Relaxed structures: Hf2Ta3Nb3C8

In Hf2Ta3Nb3C8, one Hf atom in 4 was replaced by Ti, Mn or Zr. All runs used one cell of 32 atoms, in which the atoms and the lattice relaxed.

Hf2Ta3Nb3C8 (C2/m), relaxed in PBEsol:
{"group": "C2/m", "cell": {"a": 10.973, "b": 6.333, "c": 6.347, "beta": 125.33}, "sites": [["C", "4i", 0.2487, 0, 0.7528], ["C", "4i", 0.25, 0.5, 0.754], ["C", "8j", 0.002, 0.2487, 0.7507], ["Hf", "4f", 0.25, 0.25, 0.5], ["Nb", "2b", 0, 0.5, 0], ["Nb", "4e", 0.25, 0.25, 0], ["Ta", "2a", 0, 0, 0], ["Ta", "2c", 0, 0, 0.5], ["Ta", "2d", 0, 0.5, 0.5]]}

Hf2Ta3Nb3C8 (C2/m), relaxed in HSE06:
{"group": "C2/m", "cell": {"a": 11.004, "b": 6.347, "c": 6.364, "beta": 125.33}, "sites": [["C", "4i", 0.2488, 0, 0.7536], ["C", "4i", 0.25, 0.5, 0.7546], ["C", "8j", 0.0023, 0.2488, 0.7511], ["Hf", "4f", 0.25, 0.25, 0.5], ["Nb", "2b", 0, 0.5, 0], ["Nb", "4e", 0.25, 0.25, 0], ["Ta", "2a", 0, 0, 0], ["Ta", "2c", 0, 0, 0.5], ["Ta", "2d", 0, 0.5, 0.5]]}

Ti substituting for Hf in Hf2Ta3Nb3C8 (C2/m), 1 in 4, relaxed in r2SCAN:
32
Lattice="-0.0004 -6.3481 -0.0003 -5.503 3.1737 0.0066 -3.6566 -0.0008 -10.3747" pbc="T T T"
C -4.602 -4.771 -9.09
C -7.323 -3.205 -9.083
C -4.568 -1.578 -9.065
C -7.313 0.029 -9.076
Ta -5.499 -3.184 -7.799
Nb -8.244 -1.588 -7.785
Ta -5.499 0.009 -7.799
Nb -8.236 1.586 -7.796
C -3.646 -3.178 -6.51
C -6.424 -1.578 -6.506
C -3.657 0.003 -6.519
C -6.42 1.576 -6.503
Ta -1.829 -3.174 -5.188
Hf -4.58 -1.588 -5.184
Nb -1.828 0 -5.187
Hf -4.58 1.586 -5.184
C -2.74 -4.752 -3.865
C -2.736 -1.598 -3.862
C -5.514 0.003 -3.859
C -5.503 -3.178 -3.849
Nb -0.924 -4.761 -2.573
Ta -3.661 -3.184 -2.57
Nb -0.916 -1.587 -2.583
Ta -3.661 0.009 -2.569
C -1.847 -3.204 -1.293
C -4.592 -1.597 -1.304
C -1.837 0.03 -1.285
C -4.558 1.596 -1.278
Nb 0 -3.174 0
Hf -2.752 -1.587 0.003
Ta 0 0 0
Ti -2.751 1.587 0.003

Ti substituting for Hf in Hf2Ta3Nb3C8 (C2/m), 1 in 4, relaxed in PBEsol:
32
Lattice="-0.0004 -6.3086 -0.0003 -5.4679 3.154 0.0064 -3.6335 -0.0007 -10.3095" pbc="T T T"
C -4.572 -4.739 -9.036
C -7.277 -3.187 -9.027
C -4.537 -1.57 -9.008
C -7.269 0.031 -9.021
Ta -5.464 -3.163 -7.749
Nb -8.192 -1.578 -7.742
Ta -5.463 0.008 -7.748
Nb -8.185 1.576 -7.745
C -3.621 -3.158 -6.472
C -6.386 -1.57 -6.465
C -3.63 0.003 -6.479
C -6.382 1.569 -6.461
Ta -1.817 -3.155 -5.155
Hf -4.551 -1.578 -5.152
Nb -1.817 0 -5.155
Hf -4.551 1.577 -5.152
C -2.72 -4.724 -3.843
C -5.472 -3.158 -3.824
C -2.716 -1.586 -3.838
C -5.481 0.003 -3.831
Nb -0.917 -4.732 -2.558
Ta -3.638 -3.163 -2.555
Nb -0.909 -1.577 -2.562
Ta -3.638 0.008 -2.555
C -1.833 -3.186 -1.283
C -4.565 -1.585 -1.295
C -1.825 0.031 -1.276
C -4.53 1.584 -1.268
Nb 0 -3.154 0
Hf -2.734 -1.577 0.003
Ta 0 0 0
Ti -2.734 1.577 0.003

Ti substituting for Hf in Hf2Ta3Nb3C8 (C2/m), 1 in 4, relaxed in HSE06:
32
Lattice="-0.0006 -6.3209 -0.0003 -5.4818 3.16 0.0065 -3.6428 -0.0009 -10.3346" pbc="T T T"
C -4.585 -4.748 -9.059
C -7.296 -3.196 -9.048
C -4.546 -1.574 -9.029
C -7.289 0.034 -9.042
Ta -5.478 -3.17 -7.769
Nb -8.213 -1.582 -7.759
Ta -5.478 0.008 -7.769
Nb -8.205 1.579 -7.766
C -3.628 -3.165 -6.491
C -6.405 -1.573 -6.483
C -3.636 0.004 -6.498
C -6.401 1.572 -6.478
Ta -1.822 -3.161 -5.167
Hf -4.563 -1.581 -5.164
Nb -1.821 0 -5.167
Hf -4.562 1.58 -5.164
C -2.724 -4.734 -3.85
C -5.489 -3.165 -3.83
C -2.72 -1.588 -3.846
C -5.497 0.003 -3.838
Nb -0.92 -4.741 -2.563
Ta -3.647 -3.17 -2.56
Nb -0.912 -1.58 -2.57
Ta -3.647 0.008 -2.56
C -1.836 -3.196 -1.286
C -4.579 -1.588 -1.299
C -1.829 0.034 -1.281
C -4.54 1.586 -1.27
Nb 0 -3.16 0
Hf -2.741 -1.58 0.003
Ta 0 0 0
Ti -2.741 1.58 0.003

Mn substituting for Hf in Hf2Ta3Nb3C8 (C2/m), 1 in 4, spin-polarized, relaxed in r2SCAN:
32
Lattice="-0.0008 -6.3468 -0.0023 -5.5066 3.1727 0.0153 -3.6447 -0.0042 -10.3774" pbc="T T T"
C -4.597 -4.771 -9.091
C -7.335 -3.192 -9.059
C -4.562 -1.581 -9.069
C -7.323 0.016 -9.053
Ta -5.5 -3.188 -7.802
Ta -5.499 0.011 -7.802
Nb -8.235 1.584 -7.793
Nb -2.733 -4.763 -7.745
C -3.643 -3.181 -6.512
C -6.422 -1.579 -6.504
C -3.654 0.004 -6.521
C -6.418 1.575 -6.499
Ta -1.823 -3.175 -5.19
Hf -4.576 -1.589 -5.182
Nb -1.822 -0.002 -5.189
Hf -4.576 1.584 -5.181
C -2.734 -4.753 -3.865
C -2.73 -1.599 -3.861
C -5.509 0.002 -3.852
C -5.498 -3.182 -3.844
Nb -0.917 -4.763 -2.571
Ta -3.653 -3.189 -2.562
Ta -3.652 0.009 -2.562
Nb -6.419 1.585 -2.619
C -1.829 -3.195 -1.311
C -4.59 -1.597 -1.295
C -1.817 0.014 -1.306
C -4.555 1.593 -1.273
Nb 0 -3.173 -0.001
Hf -2.754 -1.587 0.007
Ta 0 0 0
Mn -2.753 1.586 0.008

Mn substituting for Hf in Hf2Ta3Nb3C8 (C2/m), 1 in 4, spin-polarized, relaxed in PBEsol:
32
Lattice="-0.0012 -6.2921 -0.0008 -5.4606 3.145 0.0051 -3.6318 -0.002 -10.2881" pbc="T T T"
C -4.596 -4.727 -9.039
C -7.26 -3.203 -9.027
C -4.535 -1.568 -8.996
C -7.252 0.053 -9.021
Ta -5.458 -3.16 -7.744
Nb -8.176 -1.576 -7.7
Ta -5.456 0.01 -7.742
Nb -8.175 1.571 -7.745
C -3.616 -3.157 -6.469
C -6.382 -1.567 -6.461
C -3.625 0.008 -6.475
C -6.375 1.564 -6.451
Ta -1.817 -3.147 -5.144
Hf -4.547 -1.575 -5.142
Nb -1.816 -0.001 -5.144
Hf -4.546 1.571 -5.141
C -2.718 -4.713 -3.833
C -5.469 -3.157 -3.808
C -2.711 -1.582 -3.823
C -5.477 0.008 -3.815
Nb -0.917 -1.574 -2.584
Nb -0.919 -4.72 -2.539
Ta -3.637 -3.159 -2.541
Ta -3.636 0.01 -2.54
C -1.842 -3.202 -1.262
C -4.558 -1.582 -1.288
C -1.834 0.054 -1.256
C -4.497 1.578 -1.245
Nb -0.001 -3.146 0
Hf -2.731 -1.574 0.002
Ta 0 0 0
Mn -2.73 1.572 0.003

Mn substituting for Hf in Hf2Ta3Nb3C8 (C2/m), 1 in 4, spin-polarized, relaxed in HSE06:
32
Lattice="-0.0013 -6.3298 -0.0002 -5.4958 3.1637 0.0085 -3.6484 -0.001 -10.357" pbc="T T T"
C -4.555 -1.577 -9.052
C -4.55 -4.754 -9.044
C -7.343 -3.163 -9.022
C -7.336 -0.006 -9.016
Ta -5.49 -3.18 -7.787
Ta -5.489 0.012 -7.786
Nb -8.219 1.58 -7.787
Nb -2.73 -4.75 -7.719
C -3.638 -3.167 -6.502
C -6.413 -1.576 -6.492
C -3.646 0 -6.509
C -6.415 1.574 -6.492
Ta -1.825 -3.165 -5.179
Hf -4.573 -1.584 -5.174
Nb -1.824 -0.001 -5.179
Hf -4.572 1.581 -5.174
C -2.731 -4.741 -3.857
C -2.733 -1.591 -3.857
C -5.499 -3.167 -3.84
C -5.507 0 -3.847
Nb -0.927 -4.747 -2.561
Ta -3.656 -3.179 -2.562
Ta -3.655 0.013 -2.562
Nb -6.415 1.583 -2.63
C -1.809 -3.161 -1.333
C -4.591 -1.59 -1.297
C -1.803 -0.004 -1.327
C -4.596 1.587 -1.304
Nb -0.001 -3.165 0
Hf -2.749 -1.583 0.004
Ta 0 0 0
Mn -2.748 1.582 0.004

Zr substituting for Hf in Hf2Ta3Nb3C8 (C2/m), 1 in 4, relaxed in r2SCAN:
32
Lattice="0.0003 -6.3783 0.0002 -5.5269 3.1894 0.0065 -3.672 0.0004 -10.4257" pbc="T T T"
C -4.575 -4.794 -9.092
C -7.377 -3.178 -9.088
C -4.587 -1.584 -9.102
C -7.366 -0.01 -9.079
Nb -2.754 -4.784 -7.814
Ta -5.517 -3.188 -7.813
Nb -2.754 -1.594 -7.817
Ta -5.517 -0.001 -7.813
C -3.664 -3.188 -6.53
C -6.446 -1.584 -6.527
C -3.675 -0.001 -6.54
C -6.447 1.585 -6.529
Ta -1.836 -3.189 -5.213
Hf -4.599 -1.594 -5.21
Nb -1.836 0 -5.213
Hf -4.599 1.595 -5.21
C -2.751 -4.773 -3.89
C -5.523 -3.188 -3.879
C -2.752 -1.604 -3.892
C -5.535 -0.001 -3.889
Ta -3.682 -3.188 -2.606
Nb -6.445 -1.594 -2.602
Ta -3.682 -0.001 -2.606
Nb -6.445 1.595 -2.605
C -1.833 -3.178 -1.34
C -4.612 -1.605 -1.317
C -1.821 -0.011 -1.331
C -4.623 1.605 -1.327
Nb 0 -3.189 0
Hf -2.763 -1.594 0.003
Ta 0 0 0
Zr -2.763 1.595 0.003

Zr substituting for Hf in Hf2Ta3Nb3C8 (C2/m), 1 in 4, relaxed in PBEsol:
32
Lattice="0.0002 -6.3383 0.0001 -5.4913 3.1693 0.0066 -3.6483 0.0003 -10.3586" pbc="T T T"
C -4.545 -4.762 -9.036
C -7.331 -3.159 -9.029
C -4.555 -1.576 -9.045
C -7.322 -0.009 -9.021
Nb -2.736 -4.754 -7.763
Ta -5.481 -3.168 -7.763
Nb -2.736 -1.584 -7.767
Ta -5.481 -0.001 -7.764
C -3.639 -3.168 -6.491
C -6.408 -1.576 -6.484
C -3.648 -0.001 -6.498
C -6.408 1.577 -6.486
Ta -1.824 -3.169 -5.179
Hf -4.57 -1.584 -5.176
Nb -1.824 0 -5.179
Hf -4.57 1.585 -5.176
C -2.731 -4.746 -3.866
C -5.492 -3.168 -3.854
C -2.732 -1.592 -3.868
C -5.5 -0.001 -3.861
Nb -0.912 -4.754 -2.591
Ta -3.658 -3.168 -2.588
Ta -3.658 -0.001 -2.588
Nb -6.403 1.585 -2.589
C -1.818 -3.16 -1.331
C -4.585 -1.592 -1.307
C -1.809 -0.009 -1.323
C -4.595 1.593 -1.316
Nb 0 -3.169 0
Hf -2.746 -1.585 0.003
Ta 0 0 0
Zr -2.746 1.585 0.003

Zr substituting for Hf in Hf2Ta3Nb3C8 (C2/m), 1 in 4, relaxed in HSE06:
32
Lattice="0.0002 -6.351 0.0001 -5.5057 3.1757 0.0065 -3.6581 0.0002 -10.3855" pbc="T T T"
C -4.557 -4.771 -9.06
C -7.351 -3.168 -9.051
C -4.565 -1.58 -9.067
C -7.343 -0.007 -9.043
Nb -2.743 -4.763 -7.786
Ta -5.496 -3.175 -7.784
Nb -2.743 -1.588 -7.788
Ta -5.496 0 -7.785
C -3.646 -3.175 -6.511
C -6.427 -1.58 -6.503
C -3.654 -0.001 -6.519
C -6.428 1.58 -6.504
Ta -1.829 -3.175 -5.193
Hf -4.582 -1.588 -5.189
Nb -1.829 0 -5.193
Hf -4.582 1.588 -5.189
C -2.736 -4.755 -3.874
C -5.509 -3.174 -3.86
C -2.736 -1.595 -3.876
C -5.518 0 -3.867
Nb -0.915 -4.763 -2.597
Ta -3.668 -3.175 -2.594
Ta -3.668 0 -2.594
Nb -6.42 1.588 -2.593
C -1.821 -3.168 -1.336
C -4.599 -1.595 -1.312
C -1.812 -0.007 -1.328
C -4.607 1.596 -1.319
Nb 0 -3.176 0
Hf -2.753 -1.588 0.003
Ta 0 0 0
Zr -2.753 1.588 0.003
